Relaxed structures: Al

Films of Al with (111) faces were cut to different thicknesses. Each has the bulk's composition, and bare surfaces. The in-plane lattice was held at the bulk's, and all atoms relaxed.

The (111) surface of Al (Fm-3m), 16.3 Å film, relaxed in PBE (GPAW):
7
Lattice="2.8582 0 0 -1.4291 2.4753 0 0 0 26.9912" pbc="T T F"
Al 0 1.65 6.42
Al 1.429 0.825 8.786
Al 0 0 11.128
Al 0 1.65 13.496
Al 1.429 0.825 15.863
Al 0 0 18.205
Al 0 1.65 20.571

The (111) surface of Al (Fm-3m), 21.0 Å film, relaxed in PBE (GPAW):
9
Lattice="2.8582 0 0 -1.4291 2.4753 0 0 0 31.6549" pbc="T T F"
Al 0 1.65 6.424
Al 1.429 0.825 8.783
Al 0 0 11.118
Al 0 1.65 13.477
Al 1.429 0.825 15.827
Al 0 0 18.178
Al 0 1.65 20.537
Al 1.429 0.825 22.872
Al 0 0 25.231
